Tetragonal TiMn2Ga5 from first principles

The starting structure is a calculated one from the Alexandria database (agm002322425).

We optimised the atoms and lattice with plane-wave r2SCAN in VASP, keeping the symmetry. We then ran LDA (GPAW) on the result. For comparison we relaxed it with PBEsol (VASP) and the machine-learned potential PET-OMat-S.

Computing times, on virtual CPUs of a shared Intel Xeon server
Method | k-points | One run
r2SCAN (VASP) | 10×10×10 | not given
r2SCAN (GPAW) | 10×10×10 | 29 min on 8 CPUs
PBEsol (VASP) | 10×10×10 | not given
LDA (GPAW) | 10×10×10 | 6.5 min on 8 CPUs
TASK (VASP) | 10×10×10 | not given
PET-OMat-S | n/a | under 1 s on 1 CPU
PBEsol+DMFT (w2dynamics) | 10×10×10 | not given
One run is the wall time to compute the 8-atom cell from scratch, at fixed geometry with those k-points, plus any analysis of its bands, orbitals and charges, which differs between methods. DMFT's k-points and times are for primitive cells, which can have fewer atoms, and one run covers its bands and all the iterations of its loop.

r2SCAN tends to overstate a metal's moments. The formation energy's elemental references include antiferromagnetic fcc Mn. The density of states is a broadened average over interpolated bands, and can be 20% or more from the value at the Fermi level itself. Bulk TiMn2Ga5 was computed with parallel spins. At its relaxed geometry under PBEsol, one antiparallel start ends about 290 meV per magnetic atom higher, and no other order was tried. That test may not hold for r2SCAN, which finds much larger moments.

The crystal is tetragonal, I4/mmm (No. 139), with a = 3.876 Å, c = 15.529 Å. Its sites are Ti 2a (0, 0, 0); Mn 4e (0, 0, 0.2428); Ga 2b (0, 0, 1/2), 8g (0, 1/2, 0.1332).

At 0 K, PET-OMat-S finds no imaginary vibration in a supercell of 32 atoms.

Formation energy (eV/atom): r2SCAN gives −0.316, PBEsol gives −0.300, PET-OMat-S gives −0.248
Spin moment per atom (μB): r2SCAN gives 0.75, PBEsol gives 0.59, LDA gives 0.61
Volume per atom (Å³): r2SCAN gives 14.58, PBEsol gives 13.91, PET-OMat-S gives 14.64
Bulk modulus (GPa): PET-OMat-S gives 107
Density of states at E_F (states/eV per atom): r2SCAN gives 0.33, PBEsol gives 0.43, LDA gives 0.43

It has no band gap in r2SCAN, and the states at the Fermi level are mainly Mn d and Ti d. Dynamical mean-field theory (PBEsol+DMFT in w2dynamics; U = 6 eV and J = 0.76 eV on Mn d; U = 3.7 eV and J = 0.57 eV on Ti d) describes the paramagnet at 600 K. Such results depend on U and J. The paramagnet is a bad metal, in which d electrons of Mn scatter too strongly to form quasiparticles, so it has no mass enhancement. It has unscreened d moments of up to 2.7 μB.